Relaxed structures from a DFT study of interstitial Zn in Si3N4 (P63/m)

They can include metastable forms and reference structures, such as a clean host or a free molecule. Learned potentials proposed many of the starting structures, and made any amorphous part.

A periodic cell (N96Si72Zn), relaxed in r2SCAN:
169
Lattice="0 13.1731 0 11.4083 6.5866 0 -3.8028 6.5866 -11.6244" pbc="T T T"
N -2.426 8.556 -10.903
N 1.022 10.996 -10.891
N 3.807 10.981 -10.9
Si -2.21 11.653 -10.894
Si 5.4 11.655 -10.904
Si 2.421 12.019 -10.894
N -2.396 13.376 -10.891
N 5.212 13.381 -10.903
N 1.374 15.147 -10.891
Si -0.211 15.847 -10.894
Si 7.394 15.842 -10.904
N -2.786 17.582 -10.903
N -0.005 17.566 -10.9
N 4.821 17.583 -10.895
N 7.607 17.559 -10.9
Si 1.588 18.241 -10.897
Si -1.386 18.608 -10.904
Si 6.225 18.6 -10.897
N 1.409 19.965 -10.895
N 5.178 21.73 -10.895
Si 3.596 22.437 -10.896
N -1.414 6.38 -9.45
Si -1.592 8.105 -9.448
N 0 8.782 -9.443
N 2.785 8.764 -9.445
Si 0.21 10.499 -9.441
N -1.375 11.202 -9.44
N 6.233 11.207 -9.449
N 2.394 12.967 -9.44
Si -2.421 14.328 -9.441
Si 5.185 14.328 -9.448
Si 2.211 14.692 -9.441
N -1.019 15.349 -9.44
N 6.59 15.345 -9.449
N 3.803 15.368 -9.443
Si 4.011 17.084 -9.444
N 2.426 17.789 -9.445
N 6.197 19.552 -9.445
Si 1.382 20.916 -9.444
Si 6.015 21.277 -9.444
N 7.606 21.955 -9.443
Si 7.816 23.671 -9.448
Si -1.382 5.431 -7.995
N -2.427 8.557 -7.996
Si 3.594 9.261 -7.993
N 1.016 11.001 -7.987
N 3.803 10.978 -7.993
Si -2.211 11.654 -7.989
Si 5.395 11.654 -7.995
Si 2.421 12.018 -7.989
N -2.389 13.379 -7.987
N 5.212 13.379 -7.996
N 1.373 15.139 -7.987
Si -0.21 15.847 -7.989
Si 7.396 15.847 -7.995
N -0.001 17.564 -7.993
N 4.821 17.582 -7.992
N 7.606 17.564 -7.993
Si 1.591 18.241 -7.993
Si 6.224 18.603 -7.993
N 1.409 19.966 -7.992
N 5.179 21.73 -7.992
N 8.624 24.17 -7.996
N -1.406 6.382 -6.545
Si 1.381 7.745 -6.54
Si -1.592 8.106 -6.542
N -0.001 8.787 -6.536
N 2.784 8.763 -6.542
Si 0.211 10.504 -6.532
Si 7.816 10.499 -6.542
N -1.376 11.204 -6.533
N 6.231 11.199 -6.545
N 2.393 12.965 -6.534
Si 5.185 14.327 -6.542
Si 2.206 14.69 -6.532
N -1.017 15.349 -6.533
N 3.799 15.365 -6.536
N 6.584 15.351 -6.545
Si 4.01 17.082 -6.54
N 2.427 17.788 -6.542
N 6.197 19.554 -6.542
Si 8.992 20.911 -6.532
Si 6.017 21.278 -6.54
N 7.611 21.953 -6.536
N 0.005 4.402 -5.09
Si 1.598 5.073 -5.088
Si -1.383 5.435 -5.09
N 1.416 6.793 -5.091
N 5.176 8.55 -5.091
Si 3.595 9.253 -5.088
N 1.021 11.004 -5.072
N 3.81 10.967 -5.09
N 8.619 11.007 -5.093
Si 5.399 11.653 -5.09
Si 2.442 12.016 -5.083
N 5.223 13.378 -5.093
N 1.368 15.142 -5.072
N 8.974 15.134 -5.093
Si 7.393 15.844 -5.09
Si -0.219 15.866 -5.083
N 4.817 17.588 -5.091
N 7.593 17.563 -5.09
Si 9.185 18.223 -5.082
Si 6.216 18.606 -5.088
N 9.02 19.96 -5.072
N -1.084 2.272 -3.632
N 2.433 4.627 -3.635
N 6.184 6.379 -3.635
Si 1.39 7.732 -3.633
Si 6.002 8.103 -3.633
N 0 8.757 -3.64
N 2.792 8.752 -3.635
N 7.584 8.795 -3.64
Si 0.214 10.461 -3.631
Si 7.816 10.507 -3.637
N 6.234 11.212 -3.635
N 2.511 12.976 -3.633
N 9.989 12.965 -3.635
Si 5.191 14.323 -3.636
Si 2.242 14.714 -3.631
Si 9.809 14.688 -3.636
N 6.594 15.341 -3.635
N 3.825 15.38 -3.64
Si 4.017 17.096 -3.633
N 9.982 17.685 -3.632
Si 8.953 20.93 -3.631
Zn -0.001 13.174 -2.821
Si -0.213 2.709 -2.18
N -0.001 4.414 -2.173
Si 1.599 5.069 -2.176
Si 6.219 5.437 -2.176
N 1.419 6.792 -2.177
N 8.885 6.785 -2.179
N 5.173 8.549 -2.177
Si 3.59 9.254 -2.176
N 1.09 10.887 -2.179
N 3.823 10.967 -2.173
N 8.616 11.006 -2.178
Si 5.405 11.657 -2.179
Si 2.452 12.003 -2.181
Si 10.018 12.026 -2.179
N 5.224 13.381 -2.177
N 8.977 15.132 -2.178
N 1.435 15.259 -2.179
Si 7.393 15.836 -2.179
N 4.816 17.591 -2.177
N 7.586 17.552 -2.173
Si 9.169 18.221 -2.18
Si 4.017 3.917 -0.722
N 2.435 4.625 -0.719
N 6.185 6.382 -0.719
Si 1.384 7.735 -0.722
Si 8.963 7.745 -0.729
Si 6.007 8.106 -0.722
N -0.005 8.767 -0.72
N 2.789 8.751 -0.719
N 7.596 8.793 -0.721
N 10.384 8.759 -0.739
Si 0.22 10.475 -0.729
Si 7.813 10.507 -0.724
N 6.232 11.21 -0.722
N 2.393 12.974 -0.739
N 9.992 12.964 -0.722
Si 5.193 14.326 -0.724
Si 2.226 14.712 -0.729
Si 9.81 14.685 -0.724
N 6.593 15.344 -0.722
N 3.818 15.371 -0.721
N 10.039 17.786 -0.739

A periodic cell (N96Si72Zn, charge -2), relaxed in r2SCAN:
169
Lattice="0 13.1731 0 11.4083 6.5866 0 -3.8028 6.5866 -11.6244" pbc="T T T"
N -2.262 13.386 -10.951
N -2.425 8.546 -10.898
N 1.02 10.998 -10.909
N 3.802 11.015 -10.907
Si -2.203 11.667 -10.908
Si 5.395 11.686 -10.907
Si 2.407 12.03 -10.916
N 5.202 13.399 -10.908
N 1.348 15.129 -10.913
Si -0.256 15.828 -10.874
Si 7.398 15.872 -10.894
N 4.806 17.448 -10.934
N -0.007 17.559 -10.901
N 7.639 17.562 -10.905
N -2.789 17.708 -10.924
Si 1.584 18.211 -10.9
Si -1.347 18.641 -10.904
N 1.417 19.959 -10.89
N 5.225 21.846 -10.887
Si 3.613 22.48 -10.897
Si 6.212 18.584 -10.582
N 2.358 12.96 -9.456
Si 2.177 14.682 -9.452
Zn 4.042 19.706 -9.453
N -1.368 6.4 -9.435
Si -1.591 8.119 -9.438
N 0.002 8.792 -9.445
N 2.754 8.846 -9.448
Si 0.209 10.511 -9.449
N -1.362 11.208 -9.447
N 6.236 11.315 -9.445
Si -2.676 14.247 -9.449
Si 5.187 14.329 -9.442
N -1.083 15.338 -9.45
N 3.775 15.31 -9.445
N 6.598 15.335 -9.44
Si 4.042 17.012 -9.444
N 2.404 17.719 -9.445
N 7.012 19.943 -9.444
Si 1.378 20.93 -9.444
Si 6.142 21.437 -9.445
N 7.666 22.211 -9.447
Si 7.851 23.861 -9.441
Si 6.213 18.582 -8.307
Si -1.347 5.468 -7.963
N -2.422 8.544 -7.976
Si 3.613 9.306 -7.998
N 1.02 10.997 -7.991
N 3.802 11.016 -7.993
N 8.62 11.12 -7.956
Si -2.202 11.667 -7.984
Si 5.396 11.685 -7.984
Si 2.405 12.029 -7.999
N 5.202 13.399 -7.975
N 1.347 15.131 -7.993
Si -0.259 15.829 -8.023
Si 7.4 15.869 -7.985
N 4.808 17.448 -7.955
N -0.008 17.559 -7.984
N 7.64 17.559 -7.98
Si 1.582 18.21 -7.99
N 1.418 19.958 -7.999
N 5.223 21.842 -8.003
N -2.26 13.386 -7.948
N 6.147 19.527 -6.654
N 2.805 8.768 -6.558
Si 6.031 21.245 -6.584
N 7.623 21.954 -6.555
N -1.363 6.401 -6.495
Si 1.4 7.745 -6.547
Si -1.579 8.119 -6.521
N 0.02 8.784 -6.537
Si 0.216 10.502 -6.537
Si 7.821 10.506 -6.541
N -1.363 11.188 -6.525
N 6.237 11.221 -6.536
N 2.37 12.962 -6.539
Si 5.18 14.34 -6.525
Si 2.184 14.684 -6.539
N 3.774 15.338 -6.498
N 6.597 15.338 -6.524
N -1.024 15.392 -6.522
Si 3.994 17.052 -6.53
N 2.413 17.78 -6.532
Si 9.018 20.917 -6.542
Si 6.205 18.61 -5.186
N 0.005 4.409 -5.058
Si 1.596 5.075 -5.081
N 1.431 6.802 -5.091
N 5.193 8.549 -5.115
Si 3.616 9.258 -5.101
N 1.027 10.993 -5.081
N 3.809 10.98 -5.095
N 8.625 11.013 -5.081
Si 5.402 11.658 -5.085
Si 2.423 12.017 -5.088
N 5.215 13.38 -5.074
N 1.36 15.145 -5.08
N 8.992 15.149 -5.063
Si -0.215 15.869 -5.079
Si 7.404 15.857 -5.082
N 4.814 17.57 -5.091
N 7.604 17.574 -5.096
Si 9.196 18.245 -5.09
N 9.032 19.972 -5.08
Si -1.378 5.444 -5.042
N 6.193 6.372 -3.685
Si 6.019 8.096 -3.661
N 2.791 8.775 -3.651
N -1.02 2.189 -3.624
N 2.429 4.617 -3.631
Si 1.394 7.749 -3.638
N 0.008 8.785 -3.628
N 7.608 8.786 -3.647
Si 0.213 10.503 -3.629
Si 7.823 10.503 -3.631
N 6.234 11.207 -3.631
N 2.395 12.973 -3.639
N 9.995 12.964 -3.575
Si 5.194 14.338 -3.628
Si 2.211 14.699 -3.636
Si 9.824 14.686 -3.604
N 3.805 15.37 -3.623
N 6.603 15.35 -3.622
Si 4.016 17.089 -3.639
N 10.036 17.789 -3.633
Si 8.991 20.92 -3.635
Si -0.212 2.689 -2.168
N -0.006 4.405 -2.16
Si 1.588 5.071 -2.176
Si 6.229 5.43 -2.222
N 1.429 6.799 -2.193
N 5.171 8.55 -2.207
Si 3.599 9.276 -2.196
N 1.02 11.012 -2.179
N 3.807 10.992 -2.2
N 8.613 10.991 -2.174
Si 5.396 11.664 -2.183
Si 2.426 12.029 -2.182
N 5.232 13.391 -2.175
N 1.377 15.152 -2.182
Si 7.419 15.844 -2.17
N 4.831 17.579 -2.192
N 7.613 17.564 -2.186
Si 9.203 18.247 -2.183
N 9.016 19.969 -2.184
Si 10.006 12.027 -2.076
N 9.001 15.142 -2.15
N 6.175 6.371 -0.758
N 2.783 8.806 -0.753
N 7.576 8.752 -0.771
Si 4.02 3.917 -0.737
N 2.441 4.606 -0.743
Si 1.413 7.747 -0.732
Si 8.981 7.753 -0.734
Si 5.989 8.093 -0.744
N 0.02 8.786 -0.715
N 10.394 8.754 -0.727
Si 0.216 10.511 -0.716
Si 7.798 10.465 -0.736
N 6.215 11.194 -0.736
N 2.44 12.993 -0.742
Si 5.2 14.332 -0.718
Si 2.22 14.71 -0.728
Si 9.836 14.662 -0.681
N 6.608 15.349 -0.712
N 3.82 15.372 -0.725
N 10.039 17.809 -0.73
N 9.95 12.945 -0.609

A periodic cell (N96Si72Zn, charge -3, atomic moments summing to 0.4 μB), relaxed in r2SCAN:
169
Lattice="0 13.1731 0 11.4083 6.5866 0 -3.8028 6.5866 -11.6244" pbc="T T T"
N 1.441 19.977 -10.965
N -2.422 8.578 -10.884
N 1.014 11.023 -10.887
Si -2.214 11.637 -10.899
Si 5.428 11.683 -10.878
Si 2.43 12.021 -10.884
N -2.44 13.356 -10.875
N 5.245 13.404 -10.876
N 1.363 15.124 -10.888
Si -0.221 15.839 -10.905
Si 7.404 15.845 -10.891
N -2.785 17.538 -10.871
N -0.028 17.561 -10.897
N 4.801 17.592 -10.908
N 7.593 17.563 -10.898
Si 1.566 18.267 -10.933
Si -1.417 18.604 -10.893
Si 6.213 18.606 -10.908
N 5.176 21.746 -10.888
Si 3.6 22.501 -10.879
N 3.843 11.038 -10.822
Si 0.215 10.491 -9.451
Si 3.99 17.096 -9.453
N 2.405 17.784 -9.462
N 6.177 19.552 -9.451
Si 1.399 20.907 -9.529
N -1.442 6.377 -9.426
Si -1.585 8.106 -9.446
N 0.006 8.777 -9.449
N 2.788 8.787 -9.439
N -1.375 11.202 -9.439
N 6.244 11.22 -9.415
N 2.39 12.975 -9.429
Si -2.429 14.321 -9.437
Si 5.186 14.34 -9.414
Si 2.205 14.696 -9.437
N -1.022 15.336 -9.439
N 3.798 15.375 -9.44
N 6.585 15.362 -9.437
Si 6 21.278 -9.444
N 7.595 21.942 -9.421
Si 7.811 23.659 -9.429
Si -1.397 5.429 -7.983
N -2.427 8.563 -7.99
Si 3.582 9.267 -7.985
N 1.02 10.987 -7.994
N 3.801 10.985 -7.967
Si -2.209 11.655 -7.987
Si 5.391 11.672 -7.964
Si 2.415 12.019 -7.983
N -2.395 13.381 -7.978
N 5.222 13.397 -7.957
N 1.374 15.151 -7.985
Si -0.211 15.852 -7.992
Si 7.394 15.853 -7.987
N -0.009 17.57 -7.991
N 4.808 17.592 -8.002
N 7.605 17.572 -8.007
Si 1.585 18.252 -8.013
Si 6.216 18.604 -8
N 1.416 19.974 -8.028
N 5.171 21.734 -7.989
N 8.617 24.157 -7.97
Si 1.377 7.731 -6.565
N -0.007 8.768 -6.556
N 2.418 17.79 -6.555
N 6.193 19.56 -6.554
N -1.434 6.376 -6.529
Si -1.601 8.104 -6.536
N 2.78 8.754 -6.536
Si 0.214 10.481 -6.54
Si 7.792 10.507 -6.517
N -1.357 11.213 -6.543
N 6.212 11.204 -6.514
N 2.365 12.968 -6.54
Si 5.201 14.325 -6.45
Si 2.217 14.696 -6.527
N -1.02 15.357 -6.539
N 3.808 15.369 -6.537
N 6.59 15.378 -6.54
Si 4.008 17.084 -6.54
Si 8.986 20.927 -6.53
Si 6.003 21.28 -6.537
N 7.598 21.958 -6.526
N 7.646 17.624 -5.152
N -0.014 4.391 -5.085
Si 1.587 5.054 -5.092
Si -1.394 5.433 -5.072
N 1.363 6.771 -5.116
N 5.165 8.539 -5.088
Si 3.579 9.256 -5.071
N 1.021 10.951 -5.097
N 3.775 10.978 -5.069
N 8.605 11.002 -5.065
Si 2.385 12.02 -5.077
N 1.381 15.169 -5.09
N 8.979 15.159 -5.092
Si -0.201 15.847 -5.083
Si 7.403 15.912 -5.097
N 4.813 17.611 -5.103
Si 9.232 18.265 -5.082
Si 6.231 18.606 -5.098
N 9.049 19.987 -5.08
Si 5.369 11.685 -5.043
N 5.247 13.395 -5.014
N 6.211 6.376 -3.65
Si 1.333 7.706 -3.65
N 2.778 8.638 -3.659
N 2.245 12.964 -3.676
N 6.561 15.608 -3.684
N -1.005 2.182 -3.631
N 2.438 4.619 -3.644
Si 6.015 8.091 -3.638
N -0.012 8.785 -3.633
N 7.611 8.758 -3.63
Si 0.256 10.515 -3.592
Si 7.785 10.477 -3.623
N 6.153 11.038 -3.633
N 10.013 12.977 -3.624
Si 2.237 14.684 -3.632
Si 9.797 14.717 -3.628
N 3.811 15.353 -3.634
Si 4.036 17.044 -3.635
N 10.064 17.812 -3.629
Si 9.009 20.923 -3.621
Si 5.283 14.305 -3.331
Si -0.189 2.667 -2.174
N 0 4.387 -2.178
N 4.814 4.448 -2.182
Si 1.603 5.049 -2.182
Si 6.225 5.449 -2.178
N 1.371 6.77 -2.182
N 5.165 8.441 -2.176
Si 3.551 9.075 -2.175
N 3.739 10.719 -2.168
N 8.653 10.917 -2.175
N 1.08 11.004 -2.172
Si 5.267 11.504 -2.178
Si 10.023 12.01 -2.178
Si 2.701 12.113 -2.176
N 4.379 12.977 -2.192
Zn 7.246 13.257 -2.169
N 1.386 15.153 -2.173
N 8.968 15.21 -2.178
Si 7.336 15.953 -2.178
N 7.643 17.653 -2.177
Si 9.235 18.268 -2.17
N 9.062 19.99 -2.168
Si 5.292 14.309 -1.018
Si 0.254 10.516 -0.752
Si 4.038 3.869 -0.728
N 2.44 4.618 -0.721
N 6.212 6.376 -0.708
Si 1.333 7.706 -0.715
Si 9.008 7.75 -0.713
Si 6.016 8.092 -0.714
N 2.779 8.634 -0.692
N -0.012 8.785 -0.72
N 7.611 8.76 -0.716
N 10.403 8.769 -0.717
Si 7.785 10.478 -0.726
N 6.151 11.037 -0.72
N 2.257 12.962 -0.671
N 10.014 12.978 -0.731
Si 2.24 14.683 -0.718
Si 9.796 14.718 -0.728
N 3.814 15.352 -0.721
N 6.563 15.613 -0.67
N 10.062 17.814 -0.709

A periodic cell (N96Si72Zn, charge -1, atomic moments summing to 0.4 μB), relaxed in r2SCAN:
169
Lattice="0 13.1731 0 11.4083 6.5866 0 -3.8028 6.5866 -11.6244" pbc="T T T"
N -2.436 8.553 -10.893
N 1.021 10.993 -10.905
N 3.802 10.976 -10.891
Si -2.206 11.654 -10.901
Si 5.392 11.652 -10.899
Si 2.426 12.022 -10.903
N -2.386 13.381 -10.89
N 5.221 13.377 -10.894
N 1.375 15.15 -10.901
Si -0.214 15.844 -10.907
Si 7.392 15.851 -10.898
N -2.79 17.588 -10.895
N -0.002 17.563 -10.895
N 4.824 17.578 -10.891
N 7.606 17.568 -10.899
Si 1.592 18.24 -10.896
Si -1.385 18.602 -10.896
Si 6.22 18.606 -10.898
N 1.412 19.962 -10.898
N 5.178 21.734 -10.891
Si 3.594 22.433 -10.894
Si 0.212 10.5 -9.45
N -1.41 6.38 -9.444
Si -1.591 8.106 -9.446
N 0.001 8.782 -9.449
N 2.783 8.762 -9.442
N -1.373 11.203 -9.446
N 6.23 11.201 -9.445
N 2.388 12.967 -9.444
Si -2.418 14.327 -9.441
Si 5.186 14.328 -9.447
Si 2.209 14.69 -9.45
N -1.017 15.349 -9.449
N 3.802 15.366 -9.445
N 6.584 15.354 -9.443
Si 4.012 17.082 -9.442
N 2.428 17.787 -9.443
N 6.192 19.555 -9.445
Si 1.383 20.914 -9.45
Si 6.013 21.28 -9.443
N 7.606 21.952 -9.439
Si 7.814 23.669 -9.446
Si -1.383 5.431 -7.992
N -2.426 8.559 -7.994
Si 3.59 9.261 -7.988
N 1.02 11 -7.999
N 3.803 10.979 -7.994
Si -2.21 11.653 -7.994
Si 5.395 11.654 -7.993
Si 2.421 12.02 -7.993
N -2.391 13.377 -7.99
N 5.214 13.38 -7.994
N 1.375 15.146 -7.997
Si 7.399 15.849 -7.993
Si -0.21 15.85 -7.996
N 0.001 17.566 -7.992
N 4.821 17.584 -7.989
N 7.605 17.567 -7.997
Si 1.594 18.244 -7.99
Si 6.222 18.605 -7.995
N 1.416 19.968 -8.001
N 5.176 21.729 -7.99
N 8.628 24.163 -7.996
N 0 8.787 -6.555
N -1.423 6.381 -6.545
Si 1.373 7.738 -6.541
Si -1.587 8.106 -6.54
N 2.781 8.768 -6.534
Si 0.21 10.502 -6.546
Si 7.821 10.494 -6.541
N -1.375 11.2 -6.546
N 6.241 11.207 -6.546
N 2.392 12.972 -6.544
Si 5.191 14.333 -6.542
Si 2.212 14.694 -6.544
N -1.021 15.35 -6.546
N 6.597 15.346 -6.541
N 3.807 15.371 -6.542
Si 4.016 17.089 -6.532
N 2.427 17.781 -6.539
N 6.191 19.551 -6.543
Si 8.99 20.911 -6.537
Si 6.007 21.278 -6.534
N 7.604 21.949 -6.537
N -0.013 4.381 -5.091
Si 1.578 5.053 -5.088
Si -1.383 5.436 -5.087
N 1.347 6.768 -5.126
N 5.176 8.588 -5.086
Si 3.586 9.309 -5.088
N 1.008 11.011 -5.098
N 3.816 11.016 -5.113
N 8.625 10.999 -5.092
Si 5.408 11.669 -5.095
Si 2.413 12.023 -5.089
N 5.23 13.388 -5.093
N 1.366 15.129 -5.095
N 9.002 15.142 -5.083
Si -0.216 15.84 -5.088
Si 7.415 15.837 -5.087
N 4.827 17.58 -5.072
N 7.62 17.552 -5.1
Si 9.213 18.229 -5.081
Si 6.249 18.601 -5.089
N 9.038 19.957 -5.092
N 3.796 15.327 -3.655
N 6.326 19.582 -3.671
N -1.016 2.165 -3.636
N 2.369 4.502 -3.628
Si 1.52 7.679 -3.63
Si 6.036 8.135 -3.644
N 0.057 8.739 -3.635
N 7.627 8.797 -3.643
N 2.701 9.011 -3.636
Si 0.234 10.456 -3.632
Si 7.823 10.511 -3.634
N 6.24 11.223 -3.639
N 2.379 12.963 -3.634
N 9.981 12.962 -3.632
Si 5.202 14.325 -3.636
Si 2.199 14.683 -3.637
Si 9.857 14.695 -3.627
N 6.604 15.338 -3.643
Si 4.009 17.032 -3.631
N 10.041 17.763 -3.629
Si 8.989 20.906 -3.637
Zn 3.773 6.592 -2.921
Si -0.217 2.657 -2.18
N -0.024 4.37 -2.17
Si 1.563 5.038 -2.162
Si 6.125 5.471 -2.188
N 5.238 8.682 -2.184
Si 3.595 9.319 -2.183
N 1.005 11.009 -2.17
N 3.813 11.024 -2.154
N 8.622 11.001 -2.178
Si 5.41 11.664 -2.177
Si 2.407 12.023 -2.178
Si 10.025 12.025 -2.176
N 5.231 13.386 -2.182
N 1.367 15.124 -2.176
N 8.984 15.164 -2.187
Si 7.386 15.877 -2.183
N 4.899 17.372 -2.179
N 7.567 17.595 -2.181
Si 9.174 18.233 -2.188
N 9.031 19.966 -2.181
N 1.258 6.756 -2.127
Si 4.019 3.871 -0.726
N 2.426 4.579 -0.723
N 6.234 6.399 -0.708
Si 1.355 7.742 -0.722
Si 8.989 7.734 -0.728
Si 6.023 8.121 -0.73
N -0.014 8.794 -0.709
N 2.776 8.769 -0.741
N 7.617 8.786 -0.722
N 10.39 8.755 -0.721
Si 0.197 10.508 -0.725
Si 7.821 10.502 -0.725
N 6.243 11.217 -0.719
N 2.379 12.961 -0.721
N 9.971 12.972 -0.719
Si 5.196 14.324 -0.728
Si 2.201 14.68 -0.72
Si 9.805 14.7 -0.73
N 3.795 15.336 -0.709
N 6.602 15.336 -0.72
N 10.018 17.791 -0.729

A periodic cell (N96Si72Zn, charge +1, atomic moments summing to 0.7 μB), relaxed in r2SCAN:
169
Lattice="0 13.1731 0 11.4083 6.5866 0 -3.8028 6.5866 -11.6244" pbc="T T T"
N -2.427 8.554 -10.899
N 1.019 10.997 -10.9
N 3.805 10.978 -10.9
Si -2.212 11.654 -10.899
Si 5.395 11.656 -10.894
Si 2.422 12.016 -10.899
N -2.393 13.379 -10.9
N 5.215 13.381 -10.899
N 1.376 15.143 -10.9
Si -0.208 15.849 -10.899
Si 7.398 15.847 -10.894
N -2.786 17.585 -10.899
N 0 17.566 -10.9
N 4.822 17.581 -10.898
N 7.605 17.563 -10.9
Si 1.592 18.242 -10.898
Si -1.383 18.603 -10.894
Si 6.223 18.604 -10.898
N 1.408 19.967 -10.898
N 5.181 21.731 -10.898
Si 3.595 22.434 -10.898
N -1.41 6.38 -9.445
Si -1.589 8.105 -9.444
N 0.001 8.783 -9.445
N 2.786 8.764 -9.446
Si 0.209 10.499 -9.448
N -1.376 11.204 -9.446
N 6.231 11.205 -9.444
N 2.394 12.966 -9.446
Si -2.419 14.33 -9.448
Si 5.185 14.33 -9.444
Si 2.212 14.691 -9.448
N -1.016 15.35 -9.446
N 6.589 15.348 -9.444
N 3.802 15.368 -9.445
Si 4.012 17.086 -9.445
N 2.427 17.79 -9.446
N 6.197 19.553 -9.446
Si 1.383 20.916 -9.445
Si 6.015 21.278 -9.445
N 7.607 21.954 -9.445
Si 7.815 23.671 -9.444
Si -1.383 5.431 -7.992
N -2.425 8.56 -7.992
Si 3.595 9.262 -7.995
N 1.015 11.001 -7.992
N 3.803 10.98 -7.989
Si -2.211 11.655 -7.997
Si 5.396 11.656 -7.992
Si 2.421 12.017 -7.997
N -2.388 13.38 -7.992
N 5.209 13.38 -7.992
N 1.374 15.138 -7.992
Si -0.208 15.848 -7.997
Si 7.397 15.846 -7.992
N -0.001 17.563 -7.989
N 4.821 17.583 -7.992
N 7.608 17.564 -7.989
Si 1.591 18.241 -7.995
Si 6.224 18.603 -7.995
N 1.41 19.966 -7.992
N 5.179 21.73 -7.992
N 8.626 24.167 -7.992
N -1.412 6.383 -6.54
Si 1.385 7.743 -6.542
Si -1.591 8.107 -6.542
N 0.002 8.784 -6.534
N 2.783 8.767 -6.541
Si 0.211 10.496 -6.546
Si 7.817 10.498 -6.542
N -1.373 11.207 -6.535
N 6.235 11.205 -6.539
N 2.39 12.966 -6.535
Si 5.184 14.328 -6.541
Si 2.214 14.694 -6.546
N -1.015 15.346 -6.535
N 6.587 15.345 -6.539
N 3.801 15.369 -6.534
Si 4.011 17.087 -6.542
N 2.425 17.785 -6.541
N 6.202 19.553 -6.541
Si 8.985 20.917 -6.546
Si 6.013 21.276 -6.542
N 7.607 21.953 -6.534
N 0.001 4.408 -5.084
Si 1.6 5.073 -5.09
Si -1.389 5.439 -5.088
N 1.42 6.792 -5.089
N 5.172 8.549 -5.089
Si 3.594 9.252 -5.09
N 1.024 11 -5.077
N 3.817 10.969 -5.084
N 8.628 10.992 -5.087
Si 5.405 11.657 -5.088
Si 2.457 12.005 -5.1
N 5.207 13.379 -5.087
N 1.371 15.147 -5.077
N 8.984 15.149 -5.087
Si 7.393 15.837 -5.088
Si -0.216 15.885 -5.1
N 4.817 17.593 -5.089
N 7.591 17.557 -5.084
Si 9.169 18.217 -5.1
Si 6.216 18.609 -5.09
N 9.015 19.96 -5.077
Zn -0.002 13.176 -3.835
N -1.034 2.184 -3.636
N 2.426 4.61 -3.634
N 6.203 6.383 -3.634
Si 1.393 7.727 -3.634
Si 5.996 8.104 -3.634
N -0.001 8.753 -3.634
N 2.78 8.767 -3.634
N 7.581 8.798 -3.634
Si 0.226 10.44 -3.629
Si 7.813 10.514 -3.633
N 6.234 11.215 -3.632
N 2.409 12.977 -3.636
N 9.987 12.965 -3.632
Si 5.2 14.324 -3.632
Si 2.255 14.735 -3.629
Si 9.806 14.682 -3.632
N 6.596 15.34 -3.632
N 3.83 15.382 -3.635
Si 4.021 17.102 -3.634
N 10.035 17.773 -3.636
Si 8.928 20.932 -3.629
Si -0.213 2.699 -2.167
N 0 4.4 -2.184
Si 1.597 5.069 -2.178
Si 6.22 5.435 -2.178
N 1.418 6.79 -2.179
N 5.172 8.551 -2.179
Si 3.592 9.256 -2.178
N 1.022 10.998 -2.189
N 3.811 10.974 -2.184
N 8.627 10.993 -2.179
Si 5.401 11.657 -2.178
Si 2.444 12.009 -2.168
Si 10.021 12.022 -2.178
N 5.207 13.38 -2.179
N 1.373 15.146 -2.189
N 8.984 15.148 -2.179
Si 7.395 15.841 -2.178
N 4.82 17.593 -2.179
N 7.598 17.56 -2.184
Si 9.179 18.226 -2.167
N 9.014 19.962 -2.188
Si 4.012 3.914 -0.727
N 2.425 4.612 -0.727
N 6.202 6.38 -0.727
Si 1.384 7.742 -0.727
Si 8.987 7.743 -0.722
Si 6.013 8.104 -0.727
N 0.002 8.784 -0.733
N 2.783 8.767 -0.727
N 7.607 8.78 -0.733
N 10.394 8.759 -0.729
Si 0.21 10.497 -0.723
Si 7.816 10.498 -0.725
N 6.232 11.204 -0.727
N 2.388 12.966 -0.73
N 9.998 12.969 -0.727
Si 5.185 14.329 -0.724
Si 2.213 14.693 -0.723
Si 9.818 14.692 -0.724
N 6.587 15.347 -0.727
N 3.801 15.369 -0.733
N 10.035 17.795 -0.729
